Relaxed structures: Ta2Nb4C3N3

The amount of Si in Ta2Nb4C3N3 was varied, by putting it in place of one C atom (site 3 of 3) in cells of 36 and 24 atoms. In each cell the atoms and the lattice relaxed.

Si substituting for C (site 3 of 3) in Ta2Nb4C3N3 (P3m1), 11.1% Si, relaxed in PBE (VASP):
{"group": "P31m", "cell": {"a": 5.315, "c": 16.596}, "sites": [["C", "1a", 0, 0, 0.002], ["C", "1a", 0, 0, 0.4973], ["C", "2b", "1/3", "2/3", 0.0021], ["C", "2b", "1/3", "2/3", 0.4928], ["C", "2b", "1/3", "2/3", 0.6687], ["N", "1a", 0, 0, 0.1687], ["N", "1a", 0, 0, 0.3307], ["N", "1a", 0, 0, 0.837], ["N", "2b", "1/3", "2/3", 0.1686], ["N", "2b", "1/3", "2/3", 0.33], ["N", "2b", "1/3", "2/3", 0.8378], ["Nb", "3c", 0, 0.3332, 0.0819], ["Nb", "3c", 0, 0.6379, 0.5773], ["Nb", "3c", 0, 0.6664, 0.2489], ["Nb", "3c", 0, 0.6687, 0.9218], ["Si", "1a", 0, 0, 0.6635], ["Ta", "3c", 0, 0.3317, 0.4176], ["Ta", "3c", 0, 0.3566, 0.7528]]}

Si substituting for C (site 3 of 3) in Ta2Nb4C3N3 (P3m1), 16.7% Si, relaxed in PBE (VASP):
24
Lattice="3.0305 0 0 -1.5153 2.6245 0 0 0 34.4945" pbc="T T T"
Nb 0 1.75 1.081
N 0 0 2.528
Nb 1.515 0.875 3.868
N 0 0 5.227
Ta 0 1.75 6.671
C 0 0 7.996
Nb 1.515 0.875 9.305
Si 0 0 11.503
Ta 0 1.75 13.642
N 0 0 14.974
Nb 1.515 0.875 16.411
C 0 0 17.752
Nb 0 1.75 19.087
N 0 0 20.529
Nb 1.515 0.875 21.873
N 0 0 23.229
Ta 0 1.75 24.684
C 0 0 25.978
Nb 1.515 0.875 27.374
C 0 0 28.77
Ta 0 1.75 30.076
N 0 0 31.487
Nb 1.515 0.875 32.899
C 0 0 34.238
